Relaxed structures: CdGeO2Br2

Hydrostatic pressure was applied to CdGeO2Br2. The atoms and the lattice relaxed at each pressure.

CdGeO2Br2 (Pmm2), unstable to distortion according to a learned potential, relaxed in PBE+D3(BJ) (Quantum ESPRESSO):
{"group": "Pmm2", "cell": {"a": 3.423, "b": 3.684, "c": 9.036}, "sites": [["Br", "1a", 0, 0, 0.677], ["Br", "1d", 0.5, 0.5, 0.3609], ["Cd", "1b", 0, 0.5, 0.143], ["Ge", "1c", 0.5, 0, 0.8874], ["O", "1a", 0, 0, 0.0074], ["O", "1d", 0.5, 0.5, 0.9243]]}

CdGeO2Br2 (Pmm2), at 1.5 GPa, relaxed in PBE+D3(BJ) (Quantum ESPRESSO):
{"group": "Pmm2", "cell": {"a": 3.402, "b": 3.665, "c": 8.805}, "sites": [["Br", "1a", 0, 0, 0.6699], ["Br", "1d", 0.5, 0.5, 0.3695], ["Cd", "1b", 0, 0.5, 0.1463], ["Ge", "1c", 0.5, 0, 0.8844], ["O", "1a", 0, 0, 0.0079], ["O", "1d", 0.5, 0.5, 0.922]]}

CdGeO2Br2 (Pmm2), at 3 GPa, relaxed in PBE+D3(BJ) (Quantum ESPRESSO):
{"group": "Pmm2", "cell": {"a": 3.384, "b": 3.648, "c": 8.658}, "sites": [["Br", "1a", 0, 0, 0.6655], ["Br", "1d", 0.5, 0.5, 0.3748], ["Cd", "1b", 0, 0.5, 0.1485], ["Ge", "1c", 0.5, 0, 0.8825], ["O", "1a", 0, 0, 0.0083], ["O", "1d", 0.5, 0.5, 0.9204]]}

CdGeO2Br2 (Pmm2), at 6 GPa, relaxed in PBE+D3(BJ) (Quantum ESPRESSO):
{"group": "Pmm2", "cell": {"a": 3.351, "b": 3.619, "c": 8.458}, "sites": [["Br", "1a", 0, 0, 0.6598], ["Br", "1d", 0.5, 0.5, 0.3819], ["Cd", "1b", 0, 0.5, 0.1514], ["Ge", "1c", 0.5, 0, 0.8799], ["O", "1a", 0, 0, 0.009], ["O", "1d", 0.5, 0.5, 0.9181]]}
